Crystal record: Ta4Mn6NiAu (P-3m1)

Ta4Mn6NiAu was modelled from Nb2Mn3Pt (P63/mmc) by replacing Pt by Au, then replacing Nb by Ta, then replacing 50% of the Au by Ni in an ordered pattern.

Structure relaxed by r2SCAN in our DFT code. Relaxed separately: the hybrid HSE06 (our DFT code) and PBEsol (our DFT code).

Computing times, on virtual CPUs of a shared AMD EPYC server
Method | k-points | One run
r2SCAN (our DFT code) | 8×8×4 | 55 s on 1 CPU
r2SCAN (VASP) | 8×8×4 | not given
PBEsol (our DFT code) | 8×8×4 | 42 s on 1 CPU
SCAN+rVV10 (VASP) | 8×8×4 | not given
r2SCAN (our DFT code, second run) | 8×8×4 | 47 s on 1 CPU
HSE06 (our DFT code) | 8×8×4 | 51 s on 8 CPUs
HSEsol (our DFT code) | 8×8×4 | 52 s on 8 CPUs
One run is the wall time to compute the 12-atom cell from scratch, at fixed geometry with those k-points, plus any analysis of its bands, orbitals and charges, which differs between methods.

The properties listed below are for a state with no moment on Mn or Ni. The formation energy's elemental references include antiferromagnetic fcc Mn. HSE06 tends to make a metal's bands too wide and its moments too large, so a GGA is often nearer to measurement. The density of states is a broadened average over interpolated bands, and can be 20% or more from the value at the Fermi level itself. The k-mesh alone can make changes of about 3% in the density of states, so its trend here is hardly resolved. A review of the runs doubts the formation energy from r2SCAN (our DFT code), r2SCAN (our DFT code, second run) and HSE06 (our DFT code), as a missing or small moment may come from starting with too little spin, or none.

Property | Method and value
Formation energy (eV/atom) | r2SCAN gives 0.032, HSE06 gives 0.794, PBEsol gives −0.214
Volume per atom (Å³) | r2SCAN gives 13.35, HSE06 gives 13.38, PBEsol gives 13.16
Bulk modulus (GPa) | PBEsol gives 269
Density of states within 0.4 eV of E_F (states/eV per atom) | r2SCAN gives 0.84, HSE06 gives 0.55, PBEsol gives 0.97

It has no band gap in r2SCAN, and the states at the Fermi level are mainly Mn d and Ta d. It has none in HSE06 or HSEsol either.

At 0 K, PBEsol finds no imaginary vibration at the zone centre. In r2SCAN it is unstable against its elements.

The crystal is trigonal (P-3m1). Its primitive cell in fractional coordinates:
a, b, c = 4.75, 4.75, 8.195 Å; α, β, γ = 90°, 90°, 120°
Mn 0.8243 0.6486 0.2419
Mn 0.1757 0.3514 0.7581
Mn 0.1757 0.8243 0.7581
Mn 0.8243 0.1757 0.2419
Mn 0.3514 0.1757 0.2419
Mn 0.6486 0.8243 0.7581
Ta 0.3333 0.6667 0.0669
Ta 0.6667 0.3333 0.9331
Ta 0.6667 0.3333 0.578
Ta 0.3333 0.6667 0.422
Ni 0 0 0
Au 0 0 0.5